Relaxed structures: ZrAu2Ga

Films of ZrAu2Ga with (110) faces were cut to different thicknesses. Each has the bulk's composition, and bare surfaces. The in-plane lattice was held at the bulk's, and all atoms relaxed.

The (110) surface of ZrAu2Ga (Fm-3m), 11.6 Å film, relaxed in r2SCAN:
20
Lattice="4.6809 0 0 0 6.6198 0 0 0 22.2998" pbc="T T F"
Au 0 1.769 6.186
Au 0 4.851 6.186
Ga 2.34 0 6.43
Zr 2.34 3.31 6.791
Zr 0 0 8.366
Au 2.34 1.538 8.946
Au 2.34 5.082 8.946
Ga 0 3.31 8.959
Ga 2.34 0 11.15
Au 0 1.503 11.15
Zr 2.34 3.31 11.15
Au 0 5.117 11.15
Ga 0 3.31 13.341
Au 2.34 1.538 13.353
Au 2.34 5.082 13.353
Zr 0 0 13.933
Zr 2.34 3.31 15.509
Ga 2.34 0 15.87
Au 0 1.769 16.114
Au 0 4.851 16.114

The (110) surface of ZrAu2Ga (Fm-3m), 11.6 Å film, relaxed in PBEsol:
20
Lattice="4.6488 0 0 0 6.5743 0 0 0 22.2998" pbc="T T F"
Au 0 1.744 6.264
Au 0 4.83 6.264
Ga 2.324 0 6.474
Zr 2.324 3.287 6.803
Zr 0 0 8.444
Ga 0 3.287 8.928
Au 2.324 1.537 8.962
Au 2.324 5.037 8.962
Ga 2.324 0 11.15
Au 0 1.504 11.15
Zr 2.324 3.287 11.15
Au 0 5.07 11.15
Au 2.324 1.537 13.338
Au 2.324 5.037 13.338
Ga 0 3.287 13.372
Zr 0 0 13.856
Zr 2.324 3.287 15.497
Ga 2.324 0 15.826
Au 0 1.744 16.035
Au 0 4.83 16.035
